Relaxed structures: Au3CuIn

Films of Au3CuIn were cut with (001) or (110) faces. Each has the bulk's composition, and bare surfaces. Indices refer to the conventional cell of the ordered crystal (P21/c). The in-plane lattice was held at the bulk's, and all atoms relaxed.

Au3CuIn (P21/c), relaxed in PBEsol:
{"group": "P2_1/c", "cell": {"a": 7.255, "b": 5.563, "c": 8.699, "beta": 107.34}, "sites": [["Au", "4e", 0.099, 0.225, 0.9051], ["Au", "4e", 0.2546, 0.512, 0.1865], ["Au", "4e", 0.4896, 0.7494, 0.5001], ["Cu", "4e", 0.1097, 0.7274, 0.8981], ["In", "4e", 0.2974, 0.0086, 0.2029]]}

The (001) surface of Au3CuIn (P21/c), 8.3 Å film, relaxed in PBEsol:
20
Lattice="7.2554 0 0 0 5.5634 0 0 0 20.5216" pbc="T T F"
In 2.962 5.521 6.701
Au 3.086 2.811 6.892
Au 5.321 1.243 7.373
Cu 5.331 4.12 7.379
Au 0.783 1.399 7.734
Au 0.672 4.163 7.69
Cu 3.14 1.397 9.059
Au 3.513 4.212 9.32
Au 6.163 2.886 9.54
In 6.526 0.064 9.763
In 1.502 2.846 10.759
Au 1.866 0.104 10.982
Au 4.516 1.431 11.201
Cu 4.888 4.179 11.463
Au 0.101 1.381 12.832
Au 7.245 4.181 12.787
Cu 2.697 1.338 13.142
Au 2.708 4.025 13.149
Au 4.942 0.029 13.629
In 5.067 2.739 13.82

The (110) surface of Au3CuIn (P21/c), 8.7 Å film, relaxed in PBEsol:
40
Lattice="8.6991 0.0001 0 -2.1625 8.8834 0 0 0 20.5811" pbc="T T F"
In 5.325 3.973 6.599
Au 3.258 5.83 6.65
Au -1.147 5.57 6.875
In 3.259 8.747 6.914
Au 3.377 1.912 7.092
Au 7.366 2.056 7.114
Au 1.141 4.059 7.105
Au -1.023 8.408 7.282
Cu 5.445 6.896 7.454
Cu 1.053 6.685 7.689
Cu 3.328 4.058 8.588
In 1.018 1.899 8.763
Cu 7.724 3.913 8.912
Au 7.493 0.001 9.064
Au 5.433 2.478 9.14
Au 1.213 8.87 9.092
Au 3.259 6.894 9.321
Au 5.433 5.206 9.643
In -1.032 6.899 9.558
Au 1.286 4.941 9.911
Au 3.088 2.373 10.67
Au 7.64 2.108 10.938
In 5.406 0.416 11.023
Au 1.115 0.42 11.26
Au -1.06 4.837 11.442
Au 0.999 7.328 11.489
Au 5.58 7.314 11.517
Cu 5.349 3.401 11.669
In 3.356 5.416 11.818
Cu 1.046 3.257 11.993
Cu 3.321 0.629 12.892
Cu 7.628 0.419 13.127
Au 3.234 7.79 13.299
Au 3.232 3.255 13.476
Au 5.707 5.258 13.467
Au 0.997 5.403 13.489
Au 5.521 1.745 13.706
In -1.048 7.451 13.667
Au 1.116 1.485 13.931
In 7.748 3.342 13.982
